Relaxed structures: GeSe

One point defect at a time was put into a sheet of GeSe: Ge vacancy; Se vacancy. The perfect cell has 36 atoms. Its lattice was held, and the atoms relaxed.

A neutral Ge vacancy in a sheet of GeSe, 36-atom cell, relaxed in PBE (GPAW):
35
Lattice="12.756 0 0 0 11.9277 0 0 0 15.767" pbc="T T F"
Se 6.404 2.981 6.55
Se 2.34 3.137 6.503
Se 6.449 6.958 6.528
Se 2.34 10.779 6.503
Se 6.404 10.935 6.55
Se 10.716 2.992 6.568
Se 2.224 6.958 6.606
Se 10.731 6.958 6.583
Se 10.716 10.923 6.568
Ge 4.627 0.994 6.669
Ge 8.991 0.994 6.672
Ge 0.487 4.923 6.723
Ge 8.925 4.969 6.677
Ge 8.925 8.946 6.677
Ge 0.487 8.992 6.723
Ge 4.551 4.911 6.753
Ge 4.551 9.005 6.753
Ge 2.47 2.952 8.985
Ge 6.744 6.958 8.998
Ge 2.47 10.963 8.985
Ge 11.131 2.874 9.085
Ge 6.803 2.993 9.053
Ge 2.559 6.958 9.121
Ge 11.09 6.958 9.082
Ge 6.803 10.923 9.053
Ge 11.131 11.042 9.085
Se 0.067 0.994 9.249
Se 4.277 0.994 9.177
Se 8.595 0.994 9.188
Se 0.107 4.933 9.246
Se 8.565 4.964 9.195
Se 0.107 8.983 9.246
Se 8.565 8.951 9.195
Se 4.312 4.969 9.292
Se 4.312 8.946 9.292

A neutral Se vacancy in a sheet of GeSe, 36-atom cell, relaxed in PBE (GPAW):
35
Lattice="12.756 0 0 0 11.9277 0 0 0 15.767" pbc="T T F"
Se 10.667 6.958 6.548
Ge 0.291 0.994 6.596
Ge 8.885 0.994 6.634
Se 2.14 2.938 6.572
Se 6.439 3.014 6.612
Se 10.677 2.959 6.562
Ge 0.422 4.962 6.641
Se 2.198 6.958 6.594
Ge 0.422 8.953 6.641
Se 6.439 10.902 6.612
Se 2.14 10.977 6.572
Se 10.677 10.956 6.562
Ge 4.658 0.994 6.69
Ge 8.9 4.958 6.732
Se 6.405 6.958 6.712
Ge 8.9 8.957 6.732
Ge 4.637 4.981 6.754
Ge 4.637 8.935 6.754
Ge 11.583 2.501 8.853
Ge 11.583 11.414 8.853
Ge 11.016 6.958 9.044
Se 8.584 0.994 9.146
Ge 2.489 2.972 9.076
Ge 6.811 2.962 9.119
Se 0.033 4.884 9.138
Ge 2.471 6.958 9.121
Se 0.033 9.032 9.138
Ge 2.489 10.944 9.076
Ge 6.811 10.953 9.119
Se 4.323 0.994 9.187
Se 8.613 4.98 9.235
Ge 6.85 6.958 9.232
Se 8.613 8.935 9.235
Se 4.242 4.941 9.264
Se 4.242 8.974 9.264
